Relaxed structures: Ag2TlAlS4

In Ag2TlAlS4, one Al atom in 4 was replaced by Si, Ge or In. All runs used one cell of 32 atoms, in which the atoms and the lattice relaxed.

Si substituting for Al in Ag2TlAlS4 (I-4), 1 in 4, relaxed in r2SCAN (VASP):
{"group": "I-4", "cell": {"a": 8.243, "c": 22.124}, "sites": [["Ag", "4e", 0, 0, 0.2471], ["Ag", "4f", 0, 0.5, 0.0033], ["Ag", "8g", 0.2464, 0.7487, 0.8739], ["Al", "2a", 0, 0, 0], ["Al", "2b", 0, 0, 0.5], ["Al", "2c", 0, 0.5, 0.25], ["S", "8g", 0.0039, 0.2837, 0.6962], ["S", "8g", 0.0051, 0.272, 0.1938], ["S", "8g", 0.0065, 0.77, 0.9444], ["S", "8g", 0.0078, 0.7749, 0.4416], ["Si", "2d", 0, 0.5, 0.75], ["Tl", "8g", 0.2455, 0.7521, 0.1235]]}

Si substituting for Al in Ag2TlAlS4 (I-4), 1 in 4, relaxed in PBEsol (VASP):
{"group": "I-4", "cell": {"a": 8.107, "c": 22.212}, "sites": [["Ag", "4e", 0, 0, 0.2482], ["Ag", "4f", 0, 0.5, 0.0034], ["Ag", "8g", 0.2455, 0.7476, 0.8737], ["Al", "2a", 0, 0, 0], ["Al", "2b", 0, 0, 0.5], ["Al", "2c", 0, 0.5, 0.25], ["S", "8g", 0.0059, 0.2792, 0.696], ["S", "8g", 0.0083, 0.2681, 0.1936], ["S", "8g", 0.0089, 0.7657, 0.9443], ["S", "8g", 0.0112, 0.7709, 0.4414], ["Si", "2d", 0, 0.5, 0.75], ["Tl", "8g", 0.2451, 0.7519, 0.1236]]}

Ge substituting for Al in Ag2TlAlS4 (I-4), 1 in 4, relaxed in r2SCAN (VASP):
{"group": "I-4", "cell": {"a": 8.24, "c": 22.293}, "sites": [["Ag", "4e", 0, 0, 0.2488], ["Ag", "4f", 0, 0.5, 0.0008], ["Ag", "8g", 0.2474, 0.7507, 0.8737], ["Al", "2a", 0, 0, 0], ["Al", "2b", 0, 0, 0.5], ["Al", "2c", 0, 0.5, 0.25], ["Ge", "2d", 0, 0.5, 0.75], ["S", "8g", 0.0011, 0.2743, 0.693], ["S", "8g", 0.0034, 0.2716, 0.1939], ["S", "8g", 0.0052, 0.7717, 0.9436], ["S", "8g", 0.0098, 0.7729, 0.4431], ["Tl", "8g", 0.2426, 0.7479, 0.122]]}

Ge substituting for Al in Ag2TlAlS4 (I-4), 1 in 4, relaxed in PBEsol (VASP):
{"group": "I-4", "cell": {"a": 8.109, "c": 22.359}, "sites": [["Ag", "4e", 0, 0, 0.2497], ["Ag", "4f", 0, 0.5, 0.0009], ["Ag", "8g", 0.2473, 0.7502, 0.8737], ["Al", "2a", 0, 0, 0], ["Al", "2b", 0, 0, 0.5], ["Al", "2c", 0, 0.5, 0.25], ["Ge", "2d", 0, 0.5, 0.75], ["S", "8g", 0.0035, 0.2696, 0.6926], ["S", "8g", 0.0063, 0.2676, 0.1937], ["S", "8g", 0.0078, 0.7676, 0.9435], ["S", "8g", 0.0125, 0.7689, 0.443], ["Tl", "8g", 0.2428, 0.748, 0.1222]]}

In substituting for Al in Ag2TlAlS4 (I-4), 1 in 4, relaxed in r2SCAN (VASP):
{"group": "I-4", "cell": {"a": 8.272, "c": 22.226}, "sites": [["Ag", "4e", 0, 0, 0.2484], ["Ag", "4f", 0, 0.5, 0.5043], ["Ag", "8g", 0.2413, 0.2508, 0.1227], ["Al", "2a", 0, 0, 0], ["Al", "2b", 0, 0, 0.5], ["Al", "2c", 0, 0.5, 0.25], ["In", "2d", 0, 0.5, 0.75], ["S", "8g", 0.001, 0.7271, 0.1927], ["S", "8g", 0.0015, 0.2251, 0.9422], ["S", "8g", 0.0035, 0.2547, 0.6868], ["S", "8g", 0.0036, 0.7689, 0.4456], ["Tl", "8g", 0.2432, 0.2522, 0.3771]]}

In substituting for Al in Ag2TlAlS4 (I-4), 1 in 4, relaxed in PBEsol (VASP):
{"group": "I-4", "cell": {"a": 8.146, "c": 22.294}, "sites": [["Ag", "4e", 0, 0, 0.2491], ["Ag", "4f", 0, 0.5, 0.5038], ["Ag", "8g", 0.241, 0.2524, 0.1227], ["Al", "2a", 0, 0, 0], ["Al", "2b", 0, 0, 0.5], ["Al", "2c", 0, 0.5, 0.25], ["In", "2d", 0, 0.5, 0.75], ["S", "8g", 0.0021, 0.2685, 0.1927], ["S", "8g", 0.0027, 0.7709, 0.942], ["S", "8g", 0.0053, 0.7649, 0.4454], ["S", "8g", 0.0072, 0.2517, 0.6868], ["Tl", "8g", 0.2446, 0.252, 0.3768]]}
